Monoclinic Hf2Ti3VN6 from first principles

The starting structure is that of TiN (Fm-3m), with 1/3 of the Ti replaced by Hf and 1/6 of the Ti replaced by V in one ordered arrangement.

PBEsol: plane-wave DFT, gave the structure
PET-OMAD-S: machine-learned potential, relaxed for itself
r2SCAN: meta-GGA DFT, relaxed for itself

Computing times, on virtual CPUs of a shared Intel Xeon (Granite Rapids) server
Method | k-points | One run
PBEsol | 11×6×11 | 3.1 min on 4 CPUs
r2SCAN | 11×6×11 | 2 min on 6 CPUs
PET-OMAD-S | n/a | under 1 s on 1 CPU
One run is the wall time to compute the 12-atom cell from scratch, at fixed geometry with those k-points, plus any analysis of its bands, orbitals and charges, which differs between methods.

The density of states is a broadened average over interpolated bands, and can be 20% or more from the value at the Fermi level itself. The k-mesh alone can make changes of about 3% in the density of states, so its trend here is hardly resolved.

The crystal is monoclinic (Cm). Its primitive cell in POSCAR format:
Hf2Ti3VN6
1.0
0 3.0466 0
-6.077 0 0
1.5384 -1.5233 6.469
N Ti V Hf
6 3 1 2
Direct
0.8332 0.9172 0.6663
0.1665 0.5724 0.333
0.4977 0.7419 0.9954
0.5006 0.2608 0.0012
0.8331 0.4186 0.6662
0.169 0.0911 0.338
0.6742 0.3411 0.3483
0.9912 0.4972 0.9825
0.3328 0.1844 0.6655
0.3349 0.6458 0.6697
0.9958 0.0011 0.9915
0.6712 0.8283 0.3423

Property | Method and value
Formation energy (eV/atom) | PBEsol gives −1.757, PET-OMAD-S gives −1.806, r2SCAN gives −1.785
Volume per atom (Å³) | PBEsol gives 9.98, PET-OMAD-S gives 9.96, r2SCAN gives 10.19
Bulk modulus (GPa) | PET-OMAD-S gives 254
Density of states within 0.4 eV of E_F (states/eV per atom) | PBEsol gives 0.41, r2SCAN gives 0.39

It has no band gap in PBEsol, and the states at the Fermi level are mainly Ti d and V d.

At 0 K, PET-OMAD-S finds no imaginary vibration in a supercell of 24 atoms.